Relaxed structures: FeS2

Biaxial strain was applied to FeS2 in the (001) plane. Positive strain is tensile. The atoms and the rest of the lattice relaxed, so that the only stress is the imposed one.

FeS2 (Pnnm), relaxed in LDA (VASP):
{"group": "Pnnm", "cell": {"a": 4.348, "b": 5.309, "c": 3.327}, "sites": [["Fe", "2a", 0, 0, 0], ["S", "4g", 0.2074, 0.3741, 0]]}

FeS2 (Pnnm), -1% biaxial strain in the (001) plane, relaxed in LDA (VASP):
{"group": "Pnnm", "cell": {"a": 4.304, "b": 5.256, "c": 3.345}, "sites": [["Fe", "2a", 0, 0, 0], ["S", "4g", 0.2081, 0.3744, 0]]}

FeS2 (Pnnm), +1% biaxial strain in the (001) plane, relaxed in LDA (VASP):
{"group": "Pnnm", "cell": {"a": 4.391, "b": 5.362, "c": 3.309}, "sites": [["Fe", "2a", 0, 0, 0], ["S", "4g", 0.2069, 0.3738, 0]]}

FeS2 (Pnnm), +2% biaxial strain in the (001) plane, relaxed in LDA (VASP):
{"group": "Pnnm", "cell": {"a": 4.435, "b": 5.415, "c": 3.292}, "sites": [["Fe", "2a", 0, 0, 0], ["S", "4g", 0.2065, 0.3735, 0]]}

FeS2 (Pnnm), +2% biaxial strain in the (001) plane, other dimensions held, relaxed in LDA (VASP):
{"group": "Pnnm", "cell": {"a": 4.435, "b": 5.415, "c": 3.327}, "sites": [["Fe", "2a", 0, 0, 0], ["S", "4g", 0.2076, 0.3736, 0]]}
